Relaxed structures: PbI2

One point defect at a time was put into strained PbI2: I vacancy; Pb vacancy; Cu interstitial. The perfect cell has 27 atoms. Its lattice was held, and the atoms relaxed.

PbI2 (P-3m1), under -3% of biaxial strain in the (0001) plane, relaxed in rev-vdW-DF2 (VASP):
{"group": "P-3m1", "cell": {"a": 4.434, "c": 7.222}, "sites": [["I", "2d", "1/3", "2/3", 0.7278], ["Pb", "1a", 0, 0, 0]]}

A neutral I vacancy in PbI2 (P-3m1), under -3% of biaxial strain in the (0001) plane, 27-atom cell, spin-polarized, relaxed in rev-vdW-DF2 (VASP):
{"group": "R3m", "cell": {"a": 13.303, "c": 21.665}, "sites": [["I", "3a", 0, 0, 0.3157], ["I", "3a", 0, 0, 0.6441], ["I", "9b", 0.2185, 0.437, 0.8041], ["I", "9b", 0.2205, 0.4411, 0.1315], ["I", "9b", 0.221, 0.4421, 0.4602], ["I", "18c", 0.0084, 0.3411, 0.6448], ["Pb", "9b", 0.0993, 0.1986, 0.8887], ["Pb", "9b", 0.1104, 0.5552, 0.2206], ["Pb", "9b", 0.1106, 0.5553, 0.892]]}

A neutral Pb vacancy in PbI2 (P-3m1), under -3% of biaxial strain in the (0001) plane, 27-atom cell, relaxed in rev-vdW-DF2 (VASP):
{"group": "R-3m", "cell": {"a": 13.303, "c": 21.665}, "sites": [["I", "18h", 0.1094, 0.2187, 0.9119], ["I", "18h", 0.1107, 0.5553, 0.2426], ["I", "18h", 0.1108, 0.5554, 0.9091], ["Pb", "6c", 0, 0, 0.33], ["Pb", "18f", 0, 0.3238, 0]]}

A neutral Cu interstitial in PbI2 (P-3m1), under -3% of biaxial strain in the (0001) plane, 27-atom cell, relaxed in rev-vdW-DF2 (VASP):
{"group": "R3m", "cell": {"a": 13.303, "c": 21.665}, "sites": [["Cu", "3a", 0, 0, 0.8867], ["I", "3a", 0, 0, 0.0058], ["I", "3a", 0, 0, 0.3607], ["I", "3a", 0, 0, 0.6844], ["I", "9b", 0.1029, 0.5514, 0.8812], ["I", "9b", 0.1036, 0.5518, 0.2049], ["I", "9b", 0.1083, 0.5541, 0.5324], ["I", "18c", 0.001, 0.3231, 0.0263], ["Pb", "9b", 0.1932, 0.0966, 0.1194], ["Pb", "9b", 0.2204, 0.4408, 0.4395], ["Pb", "9b", 0.2217, 0.4434, 0.1174]]}
